Relaxed structures: GaAlN2

One point defect at a time was put into GaAlN2: N vacancy (site 4 of 6); Al vacancy (site 2 of 3). The perfect cell has 48 atoms. Its lattice was held, and the atoms relaxed.

A neutral N vacancy (site 4 of 6) in GaAlN2 (P3m1), 48-atom cell, spin-polarized, relaxed in PBEsol (VASP):
{"group": "P3m1", "cell": {"a": 6.293, "c": 15.278}, "sites": [["Al", "1a", 0, 0, 0.0004], ["Al", "1a", 0, 0, 0.6668], ["Al", "1c", "2/3", "1/3", 0.1633], ["Al", "3d", 0.0001, 0.5, 0.6658], ["Al", "3d", 0.0002, 0.5001, 0.0007], ["Al", "3d", 0.1663, 0.3325, 0.1637], ["Ga", "1a", 0, 0, 0.3349], ["Ga", "1c", "2/3", "1/3", 0.501], ["Ga", "1c", "2/3", "1/3", 0.8339], ["Ga", "3d", 0.1604, 0.3207, 0.4986], ["Ga", "3d", 0.1668, 0.3337, 0.834], ["Ga", "3d", 0.5006, 0.0012, 0.3313], ["N", "1a", 0, 0, 0.125], ["N", "1a", 0, 0, 0.7912], ["N", "1c", "2/3", "1/3", 0.2873], ["N", "1c", "2/3", "1/3", 0.6291], ["N", "1c", "2/3", "1/3", 0.9629], ["N", "3d", 0, 0.5, 0.7906], ["N", "3d", 0.0004, 0.5002, 0.1254], ["N", "3d", 0.166, 0.332, 0.2888], ["N", "3d", 0.1661, 0.3322, 0.6283], ["N", "3d", 0.1667, 0.3335, 0.9628], ["N", "3d", 0.5001, 0.0002, 0.4586]]}

A neutral Al vacancy (site 2 of 3) in GaAlN2 (P3m1), 48-atom cell, spin-polarized, relaxed in PBEsol (VASP):
{"group": "P3m1", "cell": {"a": 6.293, "c": 15.278}, "sites": [["Al", "1a", 0, 0, 0.1625], ["Al", "1b", "1/3", "2/3", 0.9991], ["Al", "3d", 0.0008, 0.5004, 0.1626], ["Al", "3d", 0.3278, 0.1639, 0.6685], ["Al", "3d", 0.3334, 0.1667, 0.001], ["Ga", "1a", 0, 0, 0.4999], ["Ga", "1a", 0, 0, 0.8364], ["Ga", "1b", "1/3", "2/3", 0.3306], ["Ga", "3d", 0.3328, 0.1664, 0.3294], ["Ga", "3d", 0.5006, 0.0012, 0.5007], ["Ga", "3d", 0.5024, 0.0047, 0.8341], ["N", "1a", 0, 0, 0.2859], ["N", "1a", 0, 0, 0.6289], ["N", "1a", 0, 0, 0.9639], ["N", "1b", "1/3", "2/3", 0.1237], ["N", "1b", "1/3", "2/3", 0.4589], ["N", "1b", "1/3", "2/3", 0.8086], ["N", "3d", 0.0008, 0.5004, 0.2866], ["N", "3d", 0.3313, 0.1656, 0.7923], ["N", "3d", 0.3322, 0.1661, 0.4561], ["N", "3d", 0.3336, 0.1668, 0.1248], ["N", "3d", 0.5009, 0.0019, 0.9636], ["N", "3d", 0.519, 0.038, 0.625]]}
